Relaxed structures: Mg6PtGa2

The amount of Cu in Mg6PtGa2 was varied, by putting it in place of one Pt atom in cells of 54 and 36 atoms. In each cell the atoms and the lattice relaxed.

Mg6PtGa2 (P-62m), relaxed in PBEsol+SOC (our DFT code):
{"group": "P-62m", "cell": {"a": 7.702, "c": 3.334}, "sites": [["Ga", "2d", "1/3", "2/3", 0.5], ["Mg", "3f", 0, 0.3749, 0], ["Mg", "3g", 0, 0.7323, 0.5], ["Pt", "1a", 0, 0, 0]]}

Mg6PtGa2 (P-62m), relaxed in r2SCAN+rVV10 (our DFT code):
{"group": "P-62m", "cell": {"a": 7.691, "c": 3.337}, "sites": [["Ga", "2d", "1/3", "2/3", 0.5], ["Mg", "3f", 0, 0.3767, 0], ["Mg", "3g", 0, 0.733, 0.5], ["Pt", "1a", 0, 0, 0]]}

Mg6PtGa2 (P-62m), relaxed in HSE06 (our DFT code):
{"group": "P-62m", "cell": {"a": 7.75, "c": 3.367}, "sites": [["Ga", "2d", "1/3", "2/3", 0.5], ["Mg", "3f", 0, 0.3748, 0], ["Mg", "3g", 0, 0.7348, 0.5], ["Pt", "1a", 0, 0, 0]]}

Cu substituting for Pt in Mg6PtGa2 (P-62m), 16.7% Cu, relaxed in r2SCAN (our DFT code):
{"group": "R3m", "cell": {"a": 13.428, "c": 19.77}, "sites": [["Cu", "3a", 0, 0, 0.1587], ["Ga", "18c", 0.0001, 0.335, 0.0827], ["Ga", "18c", 0.0002, 0.3346, 0.5841], ["Mg", "9b", 0.087, 0.174, 0.248], ["Mg", "9b", 0.0872, 0.1745, 0.9182], ["Mg", "9b", 0.0889, 0.1779, 0.7486], ["Mg", "9b", 0.089, 0.1779, 0.4177], ["Mg", "9b", 0.0913, 0.1826, 0.5836], ["Mg", "9b", 0.0928, 0.1856, 0.0838], ["Mg", "9b", 0.205, 0.4099, 0.8324], ["Mg", "9b", 0.2075, 0.415, 0.3324], ["Mg", "9b", 0.2082, 0.4165, 0.1677], ["Mg", "9b", 0.2087, 0.4174, 0.6686], ["Mg", "9b", 0.2088, 0.4177, 0.4999], ["Mg", "9b", 0.2093, 0.4185, 0.9995], ["Pt", "3a", 0, 0, 0.0066], ["Pt", "3a", 0, 0, 0.3341], ["Pt", "3a", 0, 0, 0.5029], ["Pt", "3a", 0, 0, 0.664], ["Pt", "3a", 0, 0, 0.8318]]}

Cu substituting for Pt in Mg6PtGa2 (P-62m), 16.7% Cu, relaxed in PBEsol (VASP):
{"group": "R3m", "cell": {"a": 13.414, "c": 19.688}, "sites": [["Cu", "3a", 0, 0, 0.1562], ["Ga", "18c", 0.0017, 0.3335, 0.9176], ["Ga", "18c", 0.002, 0.3335, 0.416], ["Mg", "9b", 0.0862, 0.1724, 0.2479], ["Mg", "9b", 0.0872, 0.1744, 0.9184], ["Mg", "9b", 0.0891, 0.1783, 0.7482], ["Mg", "9b", 0.0898, 0.1796, 0.4183], ["Mg", "9b", 0.092, 0.1841, 0.5835], ["Mg", "9b", 0.094, 0.188, 0.0837], ["Mg", "9b", 0.2051, 0.4101, 0.8321], ["Mg", "9b", 0.2078, 0.4156, 0.3321], ["Mg", "9b", 0.2086, 0.4173, 0.1679], ["Mg", "9b", 0.2092, 0.4183, 0.6688], ["Mg", "9b", 0.2095, 0.419, 0.4999], ["Mg", "9b", 0.2099, 0.4198, 0.9999], ["Pt", "3a", 0, 0, 0.0077], ["Pt", "3a", 0, 0, 0.3359], ["Pt", "3a", 0, 0, 0.5031], ["Pt", "3a", 0, 0, 0.6632], ["Pt", "3a", 0, 0, 0.8314]]}

Cu substituting for Pt in Mg6PtGa2 (P-62m), 16.7% Cu, relaxed in r2SCAN+rVV10 (our DFT code):
{"group": "R3m", "cell": {"a": 13.409, "c": 19.635}, "sites": [["Cu", "3a", 0, 0, 0.1584], ["Ga", "18c", 0.0001, 0.3348, 0.0827], ["Ga", "18c", 0.0001, 0.3346, 0.5841], ["Mg", "9b", 0.0869, 0.1738, 0.2483], ["Mg", "9b", 0.0877, 0.1754, 0.9177], ["Mg", "9b", 0.0895, 0.179, 0.4181], ["Mg", "9b", 0.0896, 0.1791, 0.7485], ["Mg", "9b", 0.0917, 0.1833, 0.5837], ["Mg", "9b", 0.0929, 0.1857, 0.0836], ["Mg", "9b", 0.2053, 0.4106, 0.8324], ["Mg", "9b", 0.2076, 0.4151, 0.3325], ["Mg", "9b", 0.2082, 0.4164, 0.1678], ["Mg", "9b", 0.2089, 0.4178, 0.6683], ["Mg", "9b", 0.2089, 0.4178, 0.4998], ["Mg", "9b", 0.2093, 0.4187, 0.9998], ["Pt", "3a", 0, 0, 0.0058], ["Pt", "3a", 0, 0, 0.3352], ["Pt", "3a", 0, 0, 0.5032], ["Pt", "3a", 0, 0, 0.6642], ["Pt", "3a", 0, 0, 0.8312]]}

Cu substituting for Pt in Mg6PtGa2 (P-62m), 16.7% Cu, relaxed in HSE06 (our DFT code):
{"group": "R3m", "cell": {"a": 13.536, "c": 19.735}, "sites": [["Cu", "3a", 0, 0, 0.1583], ["Ga", "18c", 0.0001, 0.3351, 0.0824], ["Ga", "18c", 0.0004, 0.3348, 0.5845], ["Mg", "9b", 0.0866, 0.1732, 0.9178], ["Mg", "9b", 0.0872, 0.1743, 0.2487], ["Mg", "9b", 0.0889, 0.1778, 0.4179], ["Mg", "9b", 0.0892, 0.1783, 0.7483], ["Mg", "9b", 0.0912, 0.1824, 0.5837], ["Mg", "9b", 0.0933, 0.1865, 0.0833], ["Mg", "9b", 0.205, 0.4101, 0.8325], ["Mg", "9b", 0.2084, 0.4168, 0.3324], ["Mg", "9b", 0.209, 0.418, 0.1677], ["Mg", "9b", 0.2095, 0.4191, 0.4996], ["Mg", "9b", 0.2097, 0.4193, 0.6687], ["Mg", "9b", 0.2101, 0.4202, 0.9997], ["Pt", "3a", 0, 0, 0.0068], ["Pt", "3a", 0, 0, 0.3346], ["Pt", "3a", 0, 0, 0.5032], ["Pt", "3a", 0, 0, 0.6642], ["Pt", "3a", 0, 0, 0.8306]]}

Cu substituting for Pt in Mg6PtGa2 (P-62m), 25% Cu, relaxed in r2SCAN (our DFT code):
{"group": "P-62m", "cell": {"a": 7.719, "c": 13.302}, "sites": [["Cu", "1a", 0, 0, 0], ["Ga", "4h", "1/3", "2/3", 0.1273], ["Ga", "4h", "1/3", "2/3", 0.3739], ["Mg", "3f", 0, 0.3845, 0], ["Mg", "3g", 0, 0.3758, 0.5], ["Mg", "6i", 0, 0.3749, 0.2503], ["Mg", "6i", 0, 0.7314, 0.3752], ["Mg", "6i", 0, 0.7347, 0.1247], ["Pt", "1b", 0, 0, 0.5], ["Pt", "2e", 0, 0, 0.2503]]}

Cu substituting for Pt in Mg6PtGa2 (P-62m), 25% Cu, relaxed in PBEsol (VASP):
{"group": "P-62m", "cell": {"a": 7.716, "c": 13.221}, "sites": [["Cu", "1a", 0, 0, 0], ["Ga", "4h", "1/3", "2/3", 0.128], ["Ga", "4h", "1/3", "2/3", 0.3741], ["Mg", "3f", 0, 0.3838, 0], ["Mg", "3g", 0, 0.3739, 0.5], ["Mg", "6i", 0, 0.3733, 0.2507], ["Mg", "6i", 0, 0.7291, 0.3755], ["Mg", "6i", 0, 0.7343, 0.1251], ["Pt", "1b", 0, 0, 0.5], ["Pt", "2e", 0, 0, 0.2518]]}

Cu substituting for Pt in Mg6PtGa2 (P-62m), 25% Cu, relaxed in PBEsol+SOC (our DFT code):
{"group": "P-62m", "cell": {"a": 7.722, "c": 13.203}, "sites": [["Cu", "1a", 0, 0, 0], ["Ga", "4h", "1/3", "2/3", 0.1294], ["Ga", "4h", "1/3", "2/3", 0.3738], ["Mg", "3f", 0, 0.3845, 0], ["Mg", "3g", 0, 0.3733, 0.5], ["Mg", "6i", 0, 0.3724, 0.2511], ["Mg", "6i", 0, 0.728, 0.376], ["Mg", "6i", 0, 0.7355, 0.1255], ["Pt", "1b", 0, 0, 0.5], ["Pt", "2e", 0, 0, 0.2536]]}

Cu substituting for Pt in Mg6PtGa2 (P-62m), 25% Cu, relaxed in r2SCAN+rVV10 (our DFT code):
{"group": "P-62m", "cell": {"a": 7.708, "c": 13.224}, "sites": [["Cu", "1a", 0, 0, 0], ["Ga", "4h", "1/3", "2/3", 0.1277], ["Ga", "4h", "1/3", "2/3", 0.3741], ["Mg", "3f", 0, 0.3843, 0], ["Mg", "3g", 0, 0.3754, 0.5], ["Mg", "6i", 0, 0.3746, 0.2504], ["Mg", "6i", 0, 0.7302, 0.3753], ["Mg", "6i", 0, 0.7343, 0.1248], ["Pt", "1b", 0, 0, 0.5], ["Pt", "2e", 0, 0, 0.251]]}

Cu substituting for Pt in Mg6PtGa2 (P-62m), 25% Cu, relaxed in HSE06 (our DFT code):
{"group": "P-62m", "cell": {"a": 7.8, "c": 13.212}, "sites": [["Cu", "1a", 0, 0, 0], ["Ga", "4h", "1/3", "2/3", 0.1312], ["Ga", "4h", "1/3", "2/3", 0.3721], ["Mg", "3f", 0, 0.3856, 0], ["Mg", "3g", 0, 0.3735, 0.5], ["Mg", "6i", 0, 0.3707, 0.2511], ["Mg", "6i", 0, 0.7301, 0.3756], ["Mg", "6i", 0, 0.7343, 0.1259], ["Pt", "1b", 0, 0, 0.5], ["Pt", "2e", 0, 0, 0.2519]]}
